Computed properties of CuMnGe2O6 (R3)

CuMnGe2O6 was built from CuCrGe2O6 (R3; itself made from MnTiO3 by substitution) by replacing Cr by Mn.

Method
We optimised the atoms and lattice with plane-wave PBE in VASP, keeping the symmetry. For comparison we relaxed it with the machine-learned potential PET-OMat-S.

Computing times, on virtual CPUs of a shared server
Method | k-points | One run
PBE (VASP) | 8×8×8 | 3.4 min on 8 CPUs
PET-OMat-S | n/a | under 1 s on 1 CPU
One run is the wall time to compute the 10-atom cell from scratch, at fixed geometry with those k-points, plus any analysis of its bands, orbitals and charges, which differs between methods.

A machine-learned potential finds that this structure, once disturbed, distorts and gains at least 6 meV per atom. The density of states is a broadened average over interpolated bands, and can be 20% or more from the value at the Fermi level itself. PBE often misses the gap of magnetic compounds like this one. The formation energy's elemental references include antiferromagnetic fcc Mn. The spins were started parallel, and another order may lie lower.

Structure
data_CuMnGe2O6
_symmetry_space_group_name_H-M 'R3'
_symmetry_Int_Tables_number 146
_cell_length_a 5.043
_cell_length_b 5.043
_cell_length_c 14.211
_cell_angle_alpha 90
_cell_angle_beta 90
_cell_angle_gamma 120
loop_
_atom_site_label
_atom_site_fract_x
_atom_site_fract_y
_atom_site_fract_z
O1 0.3212 0.3065 0.2382
O2 0.3499 0.0572 0.0872
Mn1 0 0 0.6426
Cu1 0 0 0.381
Ge1 0 0 0.1567
Ge2 0 0 0.8435

Properties
Property | Method and value
Formation energy (eV/atom) | PBE gives −1.348
Spin moment per atom (μB) | PBE gives 0.47
Volume per atom (Å³) | PBE gives 10.43, PET-OMat-S gives 10.58
Density of states at E_F (states/eV per atom) | PBE gives 0.69

It has no band gap in PBE, and the states at the Fermi level are mainly Cu d, Mn d and O p.

Stability
At 0 K, PET-OMat-S finds it unstable against strain.